Relaxed structures: TaNb2C3

The Nb and Ta atoms of TaNb2C3 were arranged in different patterns on the sites that they share. All patterns used one cell of 12 atoms with 6 of these sites, and the atoms and the lattice relaxed.

TaNb2C3 (C2/m), C2/m order with 44% unlike pairs, relaxed in r2SCAN (VASP):
{"group": "C2/m", "cell": {"a": 11.977, "b": 3.108, "c": 7.591, "beta": 108.12}, "sites": [["C", "2a", 0, 0, 0], ["C", "2d", 0, 0.5, 0.5], ["C", "4i", 0.1663, 0.5, 0.3319], ["C", "4i", 0.1677, 0, 0.8339], ["Nb", "4i", 0.0284, 0.5, 0.8055], ["Nb", "4i", 0.1386, 0, 0.5267], ["Ta", "4i", 0.1935, 0, 0.1383]]}

TaNb2C3 (C2/m), C2/m order with 44% unlike pairs, relaxed in PBEsol (VASP):
{"group": "C2/m", "cell": {"a": 11.882, "b": 3.091, "c": 7.536, "beta": 107.96}, "sites": [["C", "2a", 0, 0, 0], ["C", "2d", 0, 0.5, 0.5], ["C", "4i", 0.1663, 0.5, 0.3323], ["C", "4i", 0.1673, 0, 0.8335], ["Nb", "4i", 0.0284, 0.5, 0.8055], ["Nb", "4i", 0.1386, 0, 0.5267], ["Ta", "4i", 0.1937, 0, 0.1385]]}

TaNb2C3 (C2/m), C2/m order with 50% unlike pairs, relaxed in r2SCAN (VASP):
{"group": "C2/m", "cell": {"a": 11.98, "b": 3.107, "c": 7.588, "beta": 108.11}, "sites": [["C", "2b", 0, 0.5, 0], ["C", "2c", 0, 0, 0.5], ["C", "4i", 0.1655, 0, 0.3332], ["C", "4i", 0.1666, 0.5, 0.8331], ["Nb", "4i", 0.1392, 0, 0.028], ["Nb", "4i", 0.1957, 0, 0.6397], ["Ta", "4i", 0.0271, 0.5, 0.3051]]}

TaNb2C3 (C2/m), C2/m order with 50% unlike pairs, relaxed in PBEsol (VASP):
{"group": "C2/m", "cell": {"a": 11.885, "b": 3.09, "c": 7.535, "beta": 107.96}, "sites": [["C", "2b", 0, 0.5, 0], ["C", "2c", 0, 0, 0.5], ["C", "4i", 0.1659, 0, 0.3333], ["C", "4i", 0.1668, 0.5, 0.8333], ["Nb", "4i", 0.1392, 0, 0.0279], ["Nb", "4i", 0.1956, 0, 0.6397], ["Ta", "4i", 0.0273, 0.5, 0.3052]]}

TaNb2C3 (Cm), relaxed in r2SCAN (VASP):
{"group": "Cm", "cell": {"a": 11.977, "b": 3.108, "c": 7.59, "beta": 108.12}, "sites": [["C", "2a", 0.1655, 0.5, 0.3324], ["C", "2a", 0.1666, 0, 0.8333], ["C", "2a", 0.3326, 0, 0.6675], ["C", "2a", 0.3333, 0.5, 0.1663], ["C", "2a", 0.4988, 0, 0.4994], ["C", "2a", 0.4991, 0.5, 0.0005], ["Nb", "2a", 0.0275, 0.5, 0.8056], ["Nb", "2a", 0.1377, 0, 0.5269], ["Nb", "2a", 0.1939, 0, 0.1387], ["Nb", "2a", 0.3599, 0.5, 0.4723], ["Ta", "2a", 0.3048, 0.5, 0.8608], ["Ta", "2a", 0.472, 0, 0.1951]]}

TaNb2C3 (Cm), relaxed in PBEsol (VASP):
{"group": "Cm", "cell": {"a": 11.882, "b": 3.091, "c": 7.536, "beta": 107.96}, "sites": [["C", "2a", 0.1657, 0.5, 0.3326], ["C", "2a", 0.1663, 0, 0.8332], ["C", "2a", 0.3326, 0, 0.667], ["C", "2a", 0.333, 0.5, 0.1665], ["C", "2a", 0.4989, 0, 0.4997], ["C", "2a", 0.4993, 0.5, 0.0003], ["Nb", "2a", 0.0275, 0.5, 0.8056], ["Nb", "2a", 0.1377, 0, 0.5269], ["Nb", "2a", 0.194, 0, 0.1388], ["Nb", "2a", 0.36, 0.5, 0.4723], ["Ta", "2a", 0.3048, 0.5, 0.8607], ["Ta", "2a", 0.4719, 0, 0.195]]}

TaNb2C3 (C2/m), C2/m order with 39% unlike pairs, relaxed in r2SCAN (VASP):
{"group": "C2/m", "cell": {"a": 11.976, "b": 3.107, "c": 7.591, "beta": 108.13}, "sites": [["C", "2b", 0, 0.5, 0], ["C", "2c", 0, 0, 0.5], ["C", "4i", 0.1667, 0, 0.333], ["C", "4i", 0.167, 0.5, 0.835], ["Nb", "4i", 0.0279, 0.5, 0.3063], ["Nb", "4i", 0.1943, 0, 0.639], ["Ta", "4i", 0.1388, 0, 0.0284]]}

TaNb2C3 (C2/m), C2/m order with 39% unlike pairs, relaxed in PBEsol (VASP):
{"group": "C2/m", "cell": {"a": 11.882, "b": 3.09, "c": 7.537, "beta": 107.97}, "sites": [["C", "2b", 0, 0.5, 0], ["C", "2c", 0, 0, 0.5], ["C", "4i", 0.1667, 0, 0.3333], ["C", "4i", 0.1669, 0.5, 0.8343], ["Nb", "4i", 0.0279, 0.5, 0.3065], ["Nb", "4i", 0.1943, 0, 0.639], ["Ta", "4i", 0.1387, 0, 0.0283]]}
